Relaxed structures: In2SbAsSeTe5

Biaxial strain was applied to In2SbAsSeTe5 in the (001) plane. Positive strain is tensile. Indices refer to the conventional cell of the ordered crystal (Pm). The atoms and the rest of the lattice relaxed, so that the only stress is the imposed one.

In2SbAsSeTe5 (Pm), -2% biaxial strain in the (001) plane, relaxed in PBE+D3(BJ) (VASP):
{"group": "Pm", "cell": {"a": 7.043, "b": 4.082, "c": 10.092, "beta": 103.37}, "sites": [["As", "1a", 0.5937, 0, 0.8039], ["In", "1b", 0.1175, 0.5, 0.8138], ["In", "1b", 0.8927, 0.5, 0.1963], ["Sb", "1a", 0.4022, 0, 0.1797], ["Se", "1b", 0.5045, 0.5, 0.9923], ["Te", "1a", 0.2206, 0, 0.64], ["Te", "1a", 0.7856, 0, 0.3681], ["Te", "1a", 0.9843, 0, 0.9971], ["Te", "1b", 0.2936, 0.5, 0.3587], ["Te", "1b", 0.7053, 0.5, 0.6502]]}

In2SbAsSeTe5 (Pm), -1% biaxial strain in the (001) plane, relaxed in PBE+D3(BJ) (VASP):
{"group": "Pm", "cell": {"a": 7.115, "b": 4.124, "c": 9.99, "beta": 103.78}, "sites": [["As", "1a", 0.5944, 0, 0.8044], ["In", "1b", 0.1163, 0.5, 0.8122], ["In", "1b", 0.8914, 0.5, 0.1963], ["Sb", "1a", 0.4028, 0, 0.1802], ["Se", "1b", 0.5049, 0.5, 0.9925], ["Te", "1a", 0.221, 0, 0.6396], ["Te", "1a", 0.7867, 0, 0.3693], ["Te", "1a", 0.9855, 0, 0.997], ["Te", "1b", 0.2932, 0.5, 0.3587], ["Te", "1b", 0.7038, 0.5, 0.6497]]}

In2SbAsSeTe5 (Pm), +1% biaxial strain in the (001) plane, relaxed in PBE+D3(BJ) (VASP):
{"group": "Pm", "cell": {"a": 7.258, "b": 4.207, "c": 9.771, "beta": 104.65}, "sites": [["As", "1a", 0.5955, 0, 0.8044], ["In", "1b", 0.1138, 0.5, 0.8092], ["In", "1b", 0.8884, 0.5, 0.1964], ["Sb", "1a", 0.4041, 0, 0.1818], ["Se", "1b", 0.5061, 0.5, 0.9931], ["Te", "1a", 0.2215, 0, 0.6384], ["Te", "1a", 0.7895, 0, 0.3727], ["Te", "1a", 0.9879, 0, 0.9968], ["Te", "1b", 0.2922, 0.5, 0.3594], ["Te", "1b", 0.701, 0.5, 0.6477]]}

In2SbAsSeTe5 (Pm), +2% biaxial strain in the (001) plane, relaxed in PBE+D3(BJ) (VASP):
{"group": "Pm", "cell": {"a": 7.33, "b": 4.249, "c": 9.651, "beta": 105.04}, "sites": [["As", "1a", 0.5955, 0, 0.804], ["In", "1b", 0.1128, 0.5, 0.808], ["In", "1b", 0.8875, 0.5, 0.1968], ["Sb", "1a", 0.4049, 0, 0.1824], ["Se", "1b", 0.5067, 0.5, 0.9933], ["Te", "1a", 0.2217, 0, 0.6377], ["Te", "1a", 0.7904, 0, 0.3745], ["Te", "1a", 0.9886, 0, 0.9968], ["Te", "1b", 0.2921, 0.5, 0.36], ["Te", "1b", 0.6997, 0.5, 0.6465]]}

In2SbAsSeTe5 (Pm), +2% biaxial strain in the (001) plane, other dimensions held, relaxed in PBE+D3(BJ) (VASP):
{"group": "Pm", "cell": {"a": 7.33, "b": 4.249, "c": 9.894, "beta": 104.49}, "sites": [["As", "1a", 0.5958, 0, 0.8058], ["In", "1b", 0.1141, 0.5, 0.8103], ["In", "1b", 0.8893, 0.5, 0.1954], ["Sb", "1a", 0.4035, 0, 0.1804], ["Se", "1b", 0.5057, 0.5, 0.9938], ["Te", "1a", 0.224, 0, 0.6434], ["Te", "1a", 0.7868, 0, 0.3668], ["Te", "1a", 0.9879, 0, 0.9968], ["Te", "1b", 0.2913, 0.5, 0.3558], ["Te", "1b", 0.7016, 0.5, 0.6516]]}
